Relaxed structures: Ti2CN

In Ti2CN, one N atom in 7 was replaced by O or F. All runs used one cell of 28 atoms, in which the atoms and the lattice relaxed.

F substituting for N in Ti2CN (R-3m), 1 in 7, relaxed in PBEsol (Quantum ESPRESSO):
{"group": "R-3", "cell": {"a": 7.976, "c": 14.833}, "sites": [["C", "3b", 0, 0, 0.5], ["C", "18f", 0.0492, 0.8122, 0.1654], ["F", "3a", 0, 0, 0], ["N", "18f", 0.0489, 0.8082, 0.6666], ["Ti", "6c", 0, 0, 0.2499], ["Ti", "18f", 0.0438, 0.807, 0.4164], ["Ti", "18f", 0.0474, 0.7945, 0.9112]]}
